Computed properties of CdIn2 (Fm-3m)

This crystal was derived from AuIn2 (Fm-3m) by replacing Au by Cd.

Method
The geometry is from PBE (Quantum ESPRESSO, 50 Ry cutoff) under symmetry constraints. Values from BLYP+SOC (VASP) follow a separate relaxation.

Computing times, on virtual CPUs of a shared server
Method | k-points | One run
PBE (Quantum ESPRESSO) | 9×9×9 | 79 s on 1 CPU
BLYP+SOC (VASP) | 9×9×9 | not given
r2SCAN (GPAW) | 9×9×9 | not given
One run is the wall time to compute the 3-atom cell from scratch, at fixed geometry with those k-points, plus any analysis of its bands, orbitals and charges, which differs between methods.

A machine-learned potential finds that this structure, once disturbed, distorts and gains at least 17 meV per atom. The plasma energy is the unscreened one, from the bands' slopes on the Fermi surface, which was sampled on a fine grid of its own, and not on the k-mesh. It is not the plasmon's energy, which is shifted by transitions between bands. Among metals that have been measured, Drude fits to optical data mostly come within 10% of such values for simple and noble metals. They are up to about 40% lower for transition metals and their compounds, and lower still for strongly correlated ones. The product ρλ of resistivity and mean free path follows from the Fermi surface alone, which was sampled on a fine grid of its own, and not on the k-mesh. It assumes one mean free path λ for all electrons, and gives neither ρ nor λ by itself. The smaller it is, the less resistivity a thin film's or wire's surfaces add. As a guide to real films it is rough: among metals that have been measured, fits to resistivity against thickness match it for some, and are larger for most, at times tenfold.

Structure
data_CdIn2
_symmetry_space_group_name_H-M 'Fm-3m'
_symmetry_Int_Tables_number 225
_cell_length_a 7.008
_cell_length_b 7.008
_cell_length_c 7.008
_cell_angle_alpha 90
_cell_angle_beta 90
_cell_angle_gamma 90
loop_
_atom_site_label
_atom_site_fract_x
_atom_site_fract_y
_atom_site_fract_z
In1 0.25 0.25 0.25
Cd1 0 0 0

Properties
Formation energy (eV/atom): PBE gives 0.049
Volume per atom (Å³): PBE gives 28.68, BLYP+SOC gives 32.41
Drude plasma energy (mean over directions), in eV: PBE gives 7.27
Resistivity times mean free path, ρλ (mean over directions), in 10⁻¹⁶ Ω m²: PBE gives 11.0

It has no band gap in PBE, and the states at the Fermi level are mainly In p and In s.

Stability
At 0 K, PBE finds no imaginary vibration at the zone centre. In PBE it is unstable against its elements.